Relaxed structures: Fe2AsSb

Biaxial strain was applied to Fe2AsSb in the (001) plane. Positive strain is tensile. Indices refer to the conventional cell of the ordered crystal (Amm2). On the hexagonal axes of the simpler crystal in which As and Sb aren't told apart, (001) is of the type {11-20}. The atoms and the rest of the lattice relaxed, so that the only stress is the imposed one.

Fe2AsSb (Amm2), +1% biaxial strain in the (001) plane, spin-polarized, relaxed in PBEsol:
{"group": "Amm2", "cell": {"a": 5.024, "b": 11.455, "c": 6.305}, "sites": [["As", "2a", 0, 0, 0.6427], ["As", "4e", 0.5, 0.1779, 0.8509], ["Fe", "4c", 0.2589, 0, 0.9519], ["Fe", "8f", 0.2567, 0.1622, 0.5251], ["Sb", "2b", 0.5, 0, 0.321], ["Sb", "4d", 0, 0.1616, 0.1653]]}

Fe2AsSb (Amm2), +2% biaxial strain in the (001) plane, spin-polarized, relaxed in PBEsol:
{"group": "Amm2", "cell": {"a": 5.074, "b": 11.569, "c": 6.242}, "sites": [["As", "2a", 0, 0, 0.6384], ["As", "4e", 0.5, 0.1789, 0.8536], ["Fe", "4c", 0.2605, 0, 0.9484], ["Fe", "8f", 0.2568, 0.1617, 0.527], ["Sb", "2b", 0.5, 0, 0.3225], ["Sb", "4d", 0, 0.1618, 0.1635]]}

Fe2AsSb (Amm2), +3% biaxial strain in the (001) plane, spin-polarized, relaxed in PBEsol:
{"group": "Amm2", "cell": {"a": 5.124, "b": 11.682, "c": 6.186}, "sites": [["As", "2a", 0, 0, 0.6348], ["As", "4e", 0.5, 0.1796, 0.8559], ["Fe", "4c", 0.2622, 0, 0.9454], ["Fe", "8f", 0.2569, 0.1612, 0.5287], ["Sb", "2b", 0.5, 0, 0.3239], ["Sb", "4d", 0, 0.1619, 0.1618]]}

Fe2AsSb (Amm2), +3% biaxial strain in the (001) plane, other dimensions held, spin-polarized, relaxed in PBEsol:
{"group": "Amm2", "cell": {"a": 5.124, "b": 11.682, "c": 6.377}, "sites": [["As", "2a", 0, 0, 0.6416], ["As", "4e", 0.5, 0.1781, 0.8503], ["Fe", "4c", 0.2606, 0, 0.9503], ["Fe", "8f", 0.2572, 0.1619, 0.5259], ["Sb", "2b", 0.5, 0, 0.3232], ["Sb", "4d", 0, 0.1625, 0.1651]]}
